Relaxed structures: MgWO4

The amount of Cu in MgWO4 was varied, by putting it in place of one Mg atom in cells of 48 and 24 atoms. In each cell the atoms and the lattice relaxed.

MgWO4 (P2/c), relaxed in r2SCAN+D3(BJ):
{"group": "P2/c", "cell": {"a": 4.668, "b": 5.666, "c": 4.91, "beta": 90.45}, "sites": [["Mg", "2e", 0, 0.1709, 0.75], ["O", "4g", 0.2427, 0.1219, 0.0989], ["O", "4g", 0.2831, 0.3928, 0.5637], ["W", "2f", 0.5, 0.3169, 0.25]]}

Cu substituting for Mg in MgWO4 (P2/c), 12.5% Cu, spin-polarized, relaxed in HSE06:
{"group": "C2", "cell": {"a": 13.452, "b": 11.41, "c": 9.376, "beta": 133.17}, "sites": [["Cu", "2a", 0, 0.4626, 0], ["Mg", "2a", 0, 0.9609, 0], ["Mg", "2b", 0, 0.4614, 0.5], ["Mg", "2b", 0, 0.9609, 0.5], ["Mg", "4c", 0.2487, 0.2889, 0.2484], ["Mg", "4c", 0.2495, 0.288, 0.7493], ["O", "4c", 0.0749, 0.3126, 0.6965], ["O", "4c", 0.0754, 0.8136, 0.1972], ["O", "4c", 0.0759, 0.8133, 0.6979], ["O", "4c", 0.0766, 0.3082, 0.2], ["O", "4c", 0.0929, 0.0699, 0.2364], ["O", "4c", 0.0932, 0.5724, 0.7356], ["O", "4c", 0.0947, 0.5729, 0.2391], ["O", "4c", 0.0958, 0.0706, 0.7374], ["O", "4c", 0.1549, 0.68, 0.0119], ["O", "4c", 0.1553, 0.1768, 0.514], ["O", "4c", 0.1568, 0.6793, 0.5143], ["O", "4c", 0.158, 0.1777, 0.0136], ["O", "4c", 0.1668, 0.4415, 0.0492], ["O", "4c", 0.175, 0.4374, 0.5535], ["O", "4c", 0.1757, 0.9366, 0.5541], ["O", "4c", 0.1773, 0.9373, 0.0523], ["W", "4c", 0.0006, 0.2142, 0.7491], ["W", "4c", 0.0011, 0.7168, 0.2514], ["W", "4c", 0.2476, 0.5354, 0.9987], ["W", "4c", 0.2497, 0.0337, 0.4998]]}

Cu substituting for Mg in MgWO4 (P2/c), 12.5% Cu, spin-polarized, relaxed in PBEsol:
{"group": "C2", "cell": {"a": 13.465, "b": 11.397, "c": 9.367, "beta": 133.19}, "sites": [["Cu", "2a", 0, 0.4605, 0], ["Mg", "2a", 0, 0.9605, 0], ["Mg", "2b", 0, 0.4607, 0.5], ["Mg", "2b", 0, 0.9599, 0.5], ["Mg", "4c", 0.2484, 0.2899, 0.2482], ["Mg", "4c", 0.2493, 0.2893, 0.749], ["O", "4c", 0.0748, 0.3137, 0.6957], ["O", "4c", 0.0756, 0.8147, 0.1963], ["O", "4c", 0.0763, 0.3095, 0.1986], ["O", "4c", 0.0765, 0.8143, 0.698], ["O", "4c", 0.0922, 0.0701, 0.2353], ["O", "4c", 0.0923, 0.5727, 0.7341], ["O", "4c", 0.0932, 0.5724, 0.236], ["O", "4c", 0.0953, 0.0708, 0.7359], ["O", "4c", 0.1559, 0.6799, 0.0138], ["O", "4c", 0.1562, 0.1767, 0.5157], ["O", "4c", 0.1575, 0.679, 0.5151], ["O", "4c", 0.1589, 0.1773, 0.0152], ["O", "4c", 0.1651, 0.4411, 0.0492], ["O", "4c", 0.1748, 0.4365, 0.5539], ["O", "4c", 0.1754, 0.9353, 0.5551], ["O", "4c", 0.1774, 0.936, 0.0527], ["W", "4c", 0.0005, 0.214, 0.7492], ["W", "4c", 0.0009, 0.7167, 0.2508], ["W", "4c", 0.2474, 0.5356, 0.9989], ["W", "4c", 0.25, 0.5338, 0.4992]]}

Cu substituting for Mg in MgWO4 (P2/c), 12.5% Cu, spin-polarized, relaxed in r2SCAN:
{"group": "C2", "cell": {"a": 13.47, "b": 11.405, "c": 9.358, "beta": 133.18}, "sites": [["Cu", "2a", 0, 0.461, 0], ["Mg", "2a", 0, 0.9603, 0], ["Mg", "2b", 0, 0.4605, 0.5], ["Mg", "2b", 0, 0.9599, 0.5], ["Mg", "4c", 0.2486, 0.2899, 0.2483], ["Mg", "4c", 0.2495, 0.2892, 0.7493], ["O", "4c", 0.0754, 0.3136, 0.6966], ["O", "4c", 0.076, 0.8146, 0.1971], ["O", "4c", 0.0767, 0.8142, 0.6984], ["O", "4c", 0.0768, 0.3095, 0.1996], ["O", "4c", 0.0926, 0.0699, 0.2353], ["O", "4c", 0.0927, 0.5721, 0.7344], ["O", "4c", 0.0941, 0.5724, 0.2371], ["O", "4c", 0.0955, 0.0704, 0.7361], ["O", "4c", 0.1554, 0.68, 0.0134], ["O", "4c", 0.1557, 0.1772, 0.5153], ["O", "4c", 0.1571, 0.6794, 0.5152], ["O", "4c", 0.1585, 0.1778, 0.015], ["O", "4c", 0.1658, 0.4406, 0.0491], ["O", "4c", 0.1744, 0.4365, 0.5532], ["O", "4c", 0.175, 0.9356, 0.5541], ["O", "4c", 0.1767, 0.9363, 0.0522], ["W", "4c", 0.0005, 0.2147, 0.7491], ["W", "4c", 0.001, 0.7173, 0.2511], ["W", "4c", 0.2476, 0.5349, 0.9988], ["W", "4c", 0.2498, 0.0332, 0.5002]]}

Cu substituting for Mg in MgWO4 (P2/c), 12.5% Cu, spin-polarized, relaxed in HISS:
{"group": "C2", "cell": {"a": 13.402, "b": 11.339, "c": 9.34, "beta": 133.11}, "sites": [["Cu", "2a", 0, 0.4624, 0], ["Mg", "2a", 0, 0.9606, 0], ["Mg", "2b", 0, 0.461, 0.5], ["Mg", "2b", 0, 0.9605, 0.5], ["Mg", "4c", 0.2488, 0.2892, 0.2485], ["Mg", "4c", 0.2495, 0.2884, 0.7493], ["O", "4c", 0.0746, 0.3126, 0.6965], ["O", "4c", 0.0752, 0.8136, 0.1972], ["O", "4c", 0.0756, 0.8133, 0.6977], ["O", "4c", 0.0763, 0.3084, 0.2], ["O", "4c", 0.0929, 0.0699, 0.2367], ["O", "4c", 0.0932, 0.5724, 0.736], ["O", "4c", 0.0948, 0.5729, 0.2394], ["O", "4c", 0.096, 0.0706, 0.7378], ["O", "4c", 0.1549, 0.68, 0.0116], ["O", "4c", 0.1552, 0.1769, 0.5136], ["O", "4c", 0.1568, 0.6792, 0.514], ["O", "4c", 0.1579, 0.1778, 0.0133], ["O", "4c", 0.167, 0.4415, 0.0492], ["O", "4c", 0.1752, 0.4373, 0.5535], ["O", "4c", 0.1759, 0.9366, 0.554], ["O", "4c", 0.1775, 0.9372, 0.0524], ["W", "4c", 0.0005, 0.2142, 0.7492], ["W", "4c", 0.0011, 0.7167, 0.2514], ["W", "4c", 0.2477, 0.5353, 0.9988], ["W", "4c", 0.2497, 0.0338, 0.4998]]}

Cu substituting for Mg in MgWO4 (P2/c), 25% Cu, spin-polarized, relaxed in HSE06:
24
Lattice="-4.5866 0 -4.8753 4.7869 0 -4.9138 -4.6867 -5.7229 0.0192" pbc="T T T"
W -2.168 -3.904 -8.556
Mg 0.179 -0.992 -8.558
O -5.652 -4.969 -7.745
O -1.182 -2.246 -7.638
O -3.194 -3.469 -7.029
O 1.296 -0.752 -6.88
Cu -4.562 -4.741 -6.099
W -2.23 -1.83 -6.117
O -1.046 -0.752 -5.356
O 3.656 -0.707 -5.386
O -5.929 -3.469 -5.169
O -1.228 -3.481 -5.181
O -3.253 -2.254 -4.574
O 1.432 -2.246 -4.598
O -3.471 -4.969 -4.453
O -8.145 -5.009 -4.372
W -2.268 -3.882 -3.661
Mg 0.072 -0.992 -3.678
O -5.765 -5.009 -2.912
O -1.284 -2.254 -2.749
O -3.309 -3.481 -2.142
O 1.181 -0.707 -1.975
Mg -4.662 -4.732 -1.204
W -2.307 -1.83 -1.205

Cu substituting for Mg in MgWO4 (P2/c), 25% Cu, spin-polarized, relaxed in PBEsol:
24
Lattice="-4.5914 0 -4.9024 4.7507 0 -4.9023 -4.671 -5.6981 0" pbc="T T T"
W -2.196 -3.888 -8.579
Mg 0.141 -0.966 -8.561
O -5.661 -4.97 -7.791
O -1.204 -2.245 -7.667
O -3.236 -3.462 -7.035
O 1.257 -0.717 -6.87
Cu -4.571 -4.75 -6.128
W -2.253 -1.824 -6.137
O -1.058 -0.717 -5.386
O 3.633 -0.692 -5.376
O -5.907 -3.462 -5.221
O -1.236 -3.456 -5.21
O -3.271 -2.241 -4.581
O 1.403 -2.245 -4.589
O -3.481 -4.97 -4.465
O -8.143 -5.003 -4.415
W -2.276 -3.862 -3.677
Mg 0.058 -0.966 -3.695
O -5.75 -5.003 -2.939
O -1.281 -2.241 -2.773
O -3.316 -3.456 -2.144
O 1.158 -0.692 -1.978
Mg -4.651 -4.723 -1.226
W -2.299 -1.824 -1.216

Cu substituting for Mg in MgWO4 (P2/c), 25% Cu, spin-polarized, relaxed in r2SCAN:
24
Lattice="-4.5853 0 -4.8907 4.7639 0 -4.9088 -4.6746 -5.715 0.0091" pbc="T T T"
W -2.181 -3.907 -8.57
Mg 0.16 -0.975 -8.563
O -5.647 -4.972 -7.758
O -1.186 -2.243 -7.655
O -3.212 -3.47 -7.036
O 1.274 -0.736 -6.884
Cu -4.563 -4.751 -6.116
W -2.239 -1.822 -6.132
O -1.051 -0.736 -5.365
O 3.64 -0.692 -5.376
O -5.914 -3.47 -5.195
O -1.226 -3.477 -5.195
O -3.263 -2.249 -4.581
O 1.41 -2.243 -4.594
O -3.479 -4.972 -4.473
O -8.139 -5.016 -4.4
W -2.27 -3.879 -3.67
Mg 0.063 -0.975 -3.686
O -5.751 -5.016 -2.922
O -1.277 -2.249 -2.76
O -3.314 -3.477 -2.146
O 1.169 -0.692 -1.983
Mg -4.652 -4.737 -1.216
W -2.302 -1.822 -1.209

Cu substituting for Mg in MgWO4 (P2/c), 25% Cu, spin-polarized, relaxed in r2SCAN+D3(BJ):
24
Lattice="-4.5722 0 -4.8822 4.7425 0 -4.8931 -4.6574 -5.6927 0.0054" pbc="T T T"
W -2.18 -3.893 -8.551
Mg 0.153 -0.969 -8.543
O -5.631 -4.96 -7.742
O -1.184 -2.235 -7.639
O -3.211 -3.455 -7.019
O 1.263 -0.727 -6.869
Cu -4.551 -4.737 -6.104
W -2.236 -1.813 -6.118
O -1.05 -0.727 -5.35
O 3.622 -0.683 -5.358
O -5.891 -3.455 -5.189
O -1.222 -3.462 -5.185
O -3.26 -2.242 -4.57
O 1.396 -2.235 -4.58
O -3.471 -4.96 -4.466
O -8.113 -5.002 -4.398
W -2.265 -3.867 -3.663
Mg 0.06 -0.969 -3.676
O -5.731 -5.002 -2.917
O -1.27 -2.242 -2.756
O -3.308 -3.462 -2.141
O 1.163 -0.683 -1.979
Mg -4.636 -4.72 -1.216
W -2.294 -1.813 -1.208

Cu substituting for Mg in MgWO4 (P2/c), 25% Cu, spin-polarized, relaxed in HISS:
24
Lattice="-4.5676 0 -4.8612 4.7664 0 -4.8989 -4.667 -5.6874 0.0188" pbc="T T T"
W -2.16 -3.88 -8.531
Mg 0.177 -0.982 -8.533
O -5.631 -4.939 -7.724
O -1.18 -2.234 -7.616
O -3.18 -3.448 -7.008
O 1.291 -0.745 -6.856
Cu -4.543 -4.71 -6.081
W -2.22 -1.819 -6.098
O 3.637 -0.702 -5.373
O -1.043 -0.745 -5.344
O -1.226 -3.459 -5.166
O -5.905 -3.448 -5.155
O -3.237 -2.24 -4.56
O 1.428 -2.234 -4.584
O -8.109 -4.979 -4.357
O -3.455 -4.939 -4.438
W -2.259 -3.861 -3.651
Mg 0.072 -0.982 -3.667
O -5.743 -4.979 -2.906
O -1.28 -2.24 -2.741
O -3.292 -3.459 -2.136
O 1.179 -0.702 -1.966
Mg -4.642 -4.707 -1.201
W -2.298 -1.819 -1.204
